Computed properties of BaSr2CaSe3S (Pm)

This crystal was derived from BaSr2CaSe4 (P2/m) by replacing 25% of the Se by S in an ordered pattern.

Method
Structure relaxed by r2SCAN in a DFT program. Also run on that structure: the hybrid HSE06. Relaxed separately: PBEsol.

Computing times, on virtual CPUs of a shared AMD EPYC server
Method | k-points | One run
r2SCAN | 3×6×3 | 67 s on 1 CPU
PBEsol | 3×6×3 | 39 s on 1 CPU
HSE06 | 2×3×2 | 62 s on 1 CPU
One run is the wall time to compute the 8-atom cell from scratch, at fixed geometry with those k-points, plus any analysis of its bands, orbitals and charges, which differs between methods.

The formation energy's elemental references include the S8 molecule.

Properties
Property | r2SCAN | HSE06 | PBEsol
Band gap (eV) | 2.52 | 2.99 | 1.92
Formation energy (eV/atom) | −2.343 | n/a | −2.056
Volume per atom (Å³) | 30.44 | n/a | 29.30
Mean static permittivity | 13.0 | n/a | 14.1
Bulk modulus (GPa) | n/a | n/a | 47
Harmonic-mean hole mass (m_e) | 0.50 | n/a | 0.43

In r2SCAN the gap is direct; the valence edge is mainly Se p; the conduction edge is mainly Sr d and Ba d.

Stability
At 0 K, r2SCAN finds no imaginary vibration at the zone centre. Its r2SCAN energy of mixing from BaSr2CaSe4 and BaSr2CaS4 in the P2/m structure is +11 meV/atom.

Structure
The crystal is monoclinic (Pm). Its primitive cell in POSCAR format:
BaSr2CaSe3S
1.0
7.6297 0 0.0196
0 4.4215 0
-2.5222 0 7.2125
Ca S Se Sr Ba
1 1 3 2 1
Direct
0.0049 0.5 0.5039
0.2475 0 0.7384
0.7534 0 0.2625
0.2545 0.5 0.2648
0.745 0.5 0.7357
0.4956 0.5 0.9949
0.4961 0 0.5034
0.0031 0 0.9964

Ba has 1 S at 3.13 and 5 Se at 3.19 to 3.21 Å; Ca has 2 S at 3.06 and 4 Se at 3.04 to 3.11 Å.